Relaxed structures: DyNiSb2

Films of DyNiSb2 with (100) faces were cut to different thicknesses. Each has the bulk's composition, and bare surfaces. The in-plane lattice was held at the bulk's, and all atoms relaxed.

DyNiSb2 (P4/nmm), spin-polarized, relaxed in PBEsol:
{"group": "P4/nmm", "origin": 2, "cell": {"a": 4.3, "c": 9.243}, "sites": [["Dy", "2c", 0.25, 0.25, 0.762], ["Ni", "2a", 0.25, 0.75, 0], ["Sb", "2b", 0.25, 0.75, 0.5], ["Sb", "2c", 0.25, 0.25, 0.1447]]}

DyNiSb2 (P4/nmm), spin-polarized, relaxed in r2SCAN:
{"group": "P4/nmm", "origin": 2, "cell": {"a": 4.342, "c": 9.544}, "sites": [["Dy", "2c", 0.25, 0.25, 0.7594], ["Ni", "2a", 0.25, 0.75, 0], ["Sb", "2b", 0.25, 0.75, 0.5], ["Sb", "2c", 0.25, 0.25, 0.1362]]}

The (100) surface of DyNiSb2 (P4/nmm), 4.3 Å film, spin-polarized, relaxed in PBEsol:
8
Lattice="4.2998 0 0 0 9.2431 0 0 0 15.1499" pbc="T T F"
Sb 2.15 8.275 6.001
Sb 0 4.634 6.575
Ni 0 0.091 6.809
Dy 2.15 2.111 6.858
Dy 0 7.132 8.292
Ni 2.15 9.152 8.341
Sb 2.15 4.609 8.575
Sb 0 0.968 9.149
